Crystal record: Pt2Ge2TeS (P21)

Pt2Ge2TeS was modelled from PtGeTe (P213) by replacing 50% of the Te by S in an ordered pattern.

r2SCAN: meta-GGA DFT (our DFT code), gave the structure
G0W0@r2SCAN: many-body GW (VASP), at the r2SCAN geometry

Computing times, on virtual CPUs of a shared Intel Xeon server
Method | k-points | One run
r2SCAN (our DFT code) | 4×4×4 | 1.7 min on 1 CPU
r2SCAN+SOC (our DFT code) | 4×4×4 | 3.7 min on 2 CPUs
HSE06 (VASP) | 2×2×2 | not given
PBEsol0 (our DFT code) | 3×3×3 | 2.2 min on 2 CPUs
G0W0@r2SCAN (VASP) | 3×3×3 | not given
evGW@r2SCAN (VASP) | 2×2×2 | not given
One run is the wall time to compute the 12-atom cell from scratch, at fixed geometry with those k-points, plus any analysis of its bands, orbitals and charges, which differs between methods. Semilocal runs correct the energies, forces and stresses of PBEsol0 (our DFT code) for a coarse k-mesh, and a single run's time leaves them out.

The G0W0@r2SCAN k-mesh misses a band edge, which was reached by a step of 0.17 eV along the r2SCAN bands. Spin-orbit coupling is left out of the properties listed below, though the crystal holds Pt and Te. The formation energy's elemental references include the S8 molecule.

Band gap (eV): r2SCAN gives 0.32, G0W0@r2SCAN gives 0.80
Formation energy (eV/atom): r2SCAN gives −0.511
Volume per atom (Å³): r2SCAN gives 19.09

In r2SCAN the gap is indirect. evGW@r2SCAN tends to overestimate gaps. The self-consistent evGW@r2SCAN in the program VASP gives a band gap of 0.88 eV. GAM in the program VASP disagrees on the formation energy, giving −0.210 eV/atom. The hybrid PBEsol0 in our DFT code disagrees on the band gap, giving 1.32 eV.

At 0 K, r2SCAN finds no imaginary vibration at the zone centre. Its r2SCAN energy of mixing from PtGeTe and PtGeS in the P213 structure is +66 meV/atom.

The crystal is monoclinic (P21). Its primitive cell in extended XYZ format, in Å:
12
Lattice="6.1189 0.0794 0 0.0793 6.1134 0 0 0 6.1263" pbc="T T T"
Ge 3.758 3.777 3.752
Ge 5.5 2.455 0.688
Ge 0.848 5.35 2.311
Ge 2.291 0.803 5.374
S 2.378 2.379 2.364
S 0.76 3.774 5.428
Te 5.379 0.811 3.804
Te 3.879 5.422 0.741
Pt 0.102 0.032 0.067
Pt 3.037 6.121 3.13
Pt 3.111 3.025 6.081
Pt 6.147 3.208 3.018